Crystal record: CaTi2Mn2O9 (Pmmn)

The starting structure is that of BaTi4O9 (Pmmn), with the Ti on one of its sites replaced by Mn, and Ba replaced by Ca.

Method
VASP relaxed the atoms and the lattice in PBE+U, with PBE PAW potentials (O, Ca_pv, Ti_pv, Mn_pv), a 520 eV cutoff, Gaussian smearing of 0.05 eV, U = 3.9 eV on Mn d and 6×2×4 k-points along the computed cell's own vectors. r2SCAN was run once at that geometry, with no U, from the same starting spins. The spins are collinear and spin–orbit coupling is left out, so no moment has an orbital part. An atom's moment is the part within a sphere round it, so the atoms' moments needn't add up to the cell's. In a test, such moments on V to Ni lay typically 0.2 to 0.4 μB from measured ordered moments. In a test, a search of spin orders like the one below ended with antiparallel spins for three in four known antiferromagnets, and with parallel ones for seven in eight ferromagnets.

Computing times, on virtual CPUs of a shared server
Method | k-points | Work | Runs | Total CPU time
PBE+U (VASP) | 6×2×4 | 1 cell of 28 atoms, relaxed | 4 | 3.6 h
r2SCAN (VASP) | 6×2×4 | 1 cell of 28 atoms, fixed geometry | 1 | 1.9 h
A total includes any relaxation, mostly from another method's geometry, and further runs for band edges, spin states, other properties or references, whose cells and meshes can differ.

The atoms moved far, or the cell changed much in shape, as it relaxed. So its bonds may not be those of the starting structure. The PBE+U formation energy is against the pure elements, each relaxed by the same method but with no U on Mn. It includes the fitted corrections of Wang et al. (2021) that the Materials Project uses: −0.687 eV for each O and −1.668 eV for each Mn. In a test on known compounds, such values lay typically 0.05 eV per atom from measured enthalpies, and over 0.18 in one case of ten. It doesn't show whether the crystal is stable against other compounds.

Structure
The crystal is orthorhombic (Pmmn). Its 28-atom cell in fractional coordinates:
a, b, c = 3.798, 14.307, 6.431 Å; α, β, γ = 90°, 90°, 90°
O 0.5 0.5 0.6835
O 0 0 0.3165
O 0.5 0.3368 0.4205
O 0 0.1632 0.5795
O 0.5 0.6632 0.4205
O 0 0.8368 0.5795
O 0.5 0.4019 0.0313
O 0 0.0981 0.9687
O 0.5 0.5981 0.0313
O 0 0.9019 0.9687
O 0 0.2623 0.1365
O 0.5 0.2377 0.8635
O 0 0.7377 0.1365
O 0.5 0.7623 0.8635
O 0 0.3463 0.7417
O 0.5 0.1537 0.2583
O 0 0.6537 0.7417
O 0.5 0.8463 0.2583
Ca 0 0.5 0.9973
Ca 0.5 0 0.0027
Ti 0.5 0.3695 0.6882
Ti 0 0.1305 0.3118
Ti 0.5 0.6305 0.6882
Ti 0 0.8695 0.3118
Mn 0.5 0.289 0.1576
Mn 0 0.211 0.8424
Mn 0.5 0.711 0.1576
Mn 0 0.789 0.8424

Spin moments in μB, in the same order of atoms:
PBE+U: −0.02 −0.02 −0.01 −0.01 −0.01 −0.01 −0.03 −0.03 −0.03 −0.03 −0.09 −0.09 −0.09 −0.09 0.00 0.00 0.00 0.00 0.02 0.02 0.04 0.04 0.04 0.04 3.03 3.03 3.03 3.03
r2SCAN: −0.01 −0.01 0.04 0.04 0.04 0.04 0.05 0.05 0.05 0.05 −0.04 −0.04 −0.04 −0.04 0.02 0.02 0.02 0.02 0.03 0.03 0.04 0.04 0.04 0.04 2.79 2.79 2.79 2.79

Results
Property | Method and value
Net spin moment of the 28-atom cell | PBE+U gives 12.00 μB, r2SCAN gives 12.00 μB
Formation energy | PBE+U gives −2.736 eV/atom
Volume | PBE+U gives 12.48 Å³ per atom

In PBE+U the state given has parallel spins, and a gap at the computed k-points. Its spins started with sizes of 0.6 μB on Ti and 5 μB on Mn. The crystal was first relaxed from a start with parallel spins, and two other patterns of signs were then tried at that geometry. The first state is the one given. The nearest other had antiparallel spins that cancel, and lay 1 meV per atom of Mn above it. So small a difference leaves the true order open. The relaxation kept the symmetry of the atoms and their starting spins. Any distortions of under 0.02 Å were then averaged out.